Relaxed structures: GaO

The crystal structure of GaO was changed from Immm to rocksalt, wurtzite or zinc blende. The composition was held, and the atoms and the lattice relaxed within each structure's symmetry.

GaO (Immm), relaxed in PBEsol+D3 (GPAW):
{"group": "Immm", "cell": {"a": 3.296, "b": 3.973, "c": 8.238}, "sites": [["Ga", "4i", 0, 0, 0.1464], ["O", "4j", 0, 0.5, 0.2212]]}

GaO (Immm), relaxed in GAM (VASP):
{"group": "Immm", "cell": {"a": 3.459, "b": 3.985, "c": 8.474}, "sites": [["Ga", "4i", 0, 0, 0.1474], ["O", "4j", 0, 0.5, 0.234]]}

GaO (Immm), relaxed in SCAN (VASP):
{"group": "Immm", "cell": {"a": 3.314, "b": 3.924, "c": 8.237}, "sites": [["Ga", "4i", 0, 0, 0.1466], ["O", "4j", 0, 0.5, 0.2276]]}

GaO (Immm), relaxed in WC (SIESTA):
{"group": "Immm", "cell": {"a": 3.289, "b": 4.01, "c": 8.309}, "sites": [["Ga", "4i", 0, 0, 0.1461], ["O", "4j", 0, 0.5, 0.2237]]}

GaO (P63mc), unstable to distortion according to a learned potential, relaxed in r2SCAN (VASP):
{"group": "P6_3mc", "cell": {"a": 3.128, "c": 6.282}, "sites": [["Ga", "2b", "1/3", "2/3", 0.0094], ["O", "2b", "1/3", "2/3", 0.3666]]}

GaO (P63mc), unstable to distortion according to a learned potential, relaxed in PBEsol (Quantum ESPRESSO):
{"group": "P6_3mc", "cell": {"a": 3.167, "c": 6.101}, "sites": [["Ga", "2b", "1/3", "2/3", 0.0103], ["O", "2b", "1/3", "2/3", 0.3657]]}

GaO (P63mc), unstable to distortion according to a learned potential, relaxed in PBEsol+D3 (GPAW):
{"group": "P6_3mc", "cell": {"a": 3.153, "c": 6.105}, "sites": [["Ga", "2b", "1/3", "2/3", 0.0138], ["O", "2b", "1/3", "2/3", 0.3622]]}

GaO (P63mc), unstable to distortion according to a learned potential, relaxed in SCAN (VASP):
{"group": "P6_3mc", "cell": {"a": 3.125, "c": 6.292}, "sites": [["Ga", "2b", "1/3", "2/3", 0.0085], ["O", "2b", "1/3", "2/3", 0.3675]]}

GaO (P63mc), unstable to distortion according to a learned potential, relaxed in WC (SIESTA):
{"group": "P6_3mc", "cell": {"a": 3.228, "c": 6.065}, "sites": [["Ga", "2b", "1/3", "2/3", 0.0098], ["O", "2b", "1/3", "2/3", 0.3662]]}

GaO (F-43m), unstable to distortion according to a learned potential, relaxed in r2SCAN (VASP):
{"group": "F-43m", "cell": {"a": 4.778}, "sites": [["Ga", "4a", 0, 0, 0], ["O", "4d", 0.25, 0.25, 0.75]]}

GaO (F-43m), unstable to distortion according to a learned potential, relaxed in PBEsol (Quantum ESPRESSO):
{"group": "F-43m", "cell": {"a": 4.762}, "sites": [["Ga", "4a", 0, 0, 0], ["O", "4d", 0.25, 0.25, 0.75]]}

GaO (F-43m), unstable to distortion according to a learned potential, relaxed in PBEsol+D3 (GPAW):
{"group": "F-43m", "cell": {"a": 4.764}, "sites": [["Ga", "4a", 0, 0, 0], ["O", "4d", 0.25, 0.25, 0.75]]}

GaO (F-43m), unstable to distortion according to a learned potential, relaxed in GAM (VASP):
{"group": "F-43m", "cell": {"a": 4.942}, "sites": [["Ga", "4a", 0, 0, 0], ["O", "4d", 0.25, 0.25, 0.75]]}

GaO (F-43m), unstable to distortion according to a learned potential, relaxed in SCAN (VASP):
{"group": "F-43m", "cell": {"a": 4.783}, "sites": [["Ga", "4a", 0, 0, 0], ["O", "4d", 0.25, 0.25, 0.75]]}

GaO (F-43m), unstable to distortion according to a learned potential, relaxed in WC (SIESTA):
{"group": "F-43m", "cell": {"a": 4.818}, "sites": [["Ga", "4a", 0, 0, 0], ["O", "4d", 0.25, 0.25, 0.75]]}
